Relaxed structures: LaYPdZn

In LaYPdZn, every Zn atom was replaced by Cu or Ga. Each began in the structure of LaYPdZn, and the atoms and the lattice relaxed within its symmetry.

LaYPdZn (Amm2), relaxed in PBEsol (our DFT code):
{"group": "Amm2", "cell": {"a": 4.545, "b": 3.905, "c": 10.709}, "sites": [["La", "2a", 0, 0, 0.9994], ["Pd", "2a", 0, 0, 0.7169], ["Y", "2b", 0.5, 0, 0.2833], ["Zn", "2b", 0.5, 0, 0.5742]]}

LaYPdZn (Amm2), relaxed in optB88-vdW (VASP):
{"group": "Amm2", "cell": {"a": 4.612, "b": 3.931, "c": 10.877}, "sites": [["La", "2a", 0, 0, 0.0006], ["Pd", "2a", 0, 0, 0.7214], ["Y", "2b", 0.5, 0, 0.2818], ["Zn", "2b", 0.5, 0, 0.5699]]}

LaYPdZn (Amm2), relaxed in BEEF-vdW (VASP):
{"group": "Amm2", "cell": {"a": 4.684, "b": 3.932, "c": 11.014}, "sites": [["La", "2a", 0, 0, 0.9999], ["Pd", "2a", 0, 0, 0.7207], ["Y", "2b", 0.5, 0, 0.2826], ["Zn", "2b", 0.5, 0, 0.5704]]}

LaYPdZn (Amm2), relaxed in r2SCAN+SOC (our DFT code):
{"group": "Amm2", "cell": {"a": 4.622, "b": 3.992, "c": 10.753}, "sites": [["La", "2a", 0, 0, 0.001], ["Pd", "2a", 0, 0, 0.7176], ["Y", "2b", 0.5, 0, 0.2813], ["Zn", "2b", 0.5, 0, 0.5739]]}

LaYPdZn (Amm2), relaxed in HSE06 (our DFT code):
{"group": "Amm2", "cell": {"a": 4.699, "b": 3.966, "c": 10.805}, "sites": [["La", "2a", 0, 0, 0.0012], ["Pd", "2a", 0, 0, 0.7163], ["Y", "2b", 0.5, 0, 0.282], ["Zn", "2b", 0.5, 0, 0.5741]]}

LaYPdCu (Amm2), relaxed in PBEsol (our DFT code):
{"group": "Amm2", "cell": {"a": 4.536, "b": 3.803, "c": 10.569}, "sites": [["Cu", "2b", 0.5, 0, 0.57], ["La", "2a", 0, 0, 0.0026], ["Pd", "2a", 0, 0, 0.7215], ["Y", "2b", 0.5, 0, 0.2796]]}

LaYPdCu (Amm2), relaxed in optB88-vdW (VASP):
{"group": "Amm2", "cell": {"a": 4.588, "b": 3.846, "c": 10.735}, "sites": [["Cu", "2b", 0.5, 0, 0.566], ["La", "2a", 0, 0, 0.0036], ["Pd", "2a", 0, 0, 0.7253], ["Y", "2b", 0.5, 0, 0.2788]]}

LaYPdCu (Amm2), relaxed in r2SCAN+SOC (our DFT code):
{"group": "Amm2", "cell": {"a": 4.621, "b": 3.862, "c": 10.629}, "sites": [["Cu", "2b", 0.5, 0, 0.5699], ["La", "2a", 0, 0, 0.0037], ["Pd", "2a", 0, 0, 0.7219], ["Y", "2b", 0.5, 0, 0.2782]]}

LaYPdCu (Amm2), relaxed in HSE06 (our DFT code):
{"group": "Amm2", "cell": {"a": 4.715, "b": 3.835, "c": 10.653}, "sites": [["Cu", "2b", 0.5, 0, 0.5701], ["La", "2a", 0, 0, 0.004], ["Pd", "2a", 0, 0, 0.7216], ["Y", "2b", 0.5, 0, 0.2781]]}

LaYPdGa (Amm2), relaxed in PBEsol (our DFT code):
{"group": "Amm2", "cell": {"a": 4.415, "b": 4.261, "c": 10.253}, "sites": [["Ga", "2b", 0.5, 0, 0.5775], ["La", "2a", 0, 0, 0.9956], ["Pd", "2a", 0, 0, 0.7188], ["Y", "2b", 0.5, 0, 0.2818]]}

LaYPdGa (Amm2), relaxed in optB88-vdW (VASP):
{"group": "Amm2", "cell": {"a": 4.486, "b": 4.255, "c": 10.459}, "sites": [["Ga", "2b", 0.5, 0, 0.574], ["La", "2a", 0, 0, 0.9982], ["Pd", "2a", 0, 0, 0.7209], ["Y", "2b", 0.5, 0, 0.2806]]}

LaYPdGa (Amm2), relaxed in BEEF-vdW (VASP):
{"group": "Amm2", "cell": {"a": 4.542, "b": 4.244, "c": 10.618}, "sites": [["Ga", "2b", 0.5, 0, 0.573], ["La", "2a", 0, 0, 0.9991], ["Pd", "2a", 0, 0, 0.7211], ["Y", "2b", 0.5, 0, 0.2806]]}

LaYPdGa (Amm2), relaxed in r2SCAN+SOC (our DFT code):
{"group": "Amm2", "cell": {"a": 4.496, "b": 4.377, "c": 10.223}, "sites": [["Ga", "2b", 0.5, 0, 0.5794], ["La", "2a", 0, 0, 0.9961], ["Pd", "2a", 0, 0, 0.7181], ["Y", "2b", 0.5, 0, 0.2802]]}

LaYPdGa (Amm2), relaxed in HSE06 (our DFT code):
{"group": "Amm2", "cell": {"a": 4.509, "b": 4.369, "c": 10.282}, "sites": [["Ga", "2b", 0.5, 0, 0.579], ["La", "2a", 0, 0, 0.9958], ["Pd", "2a", 0, 0, 0.7183], ["Y", "2b", 0.5, 0, 0.2806]]}
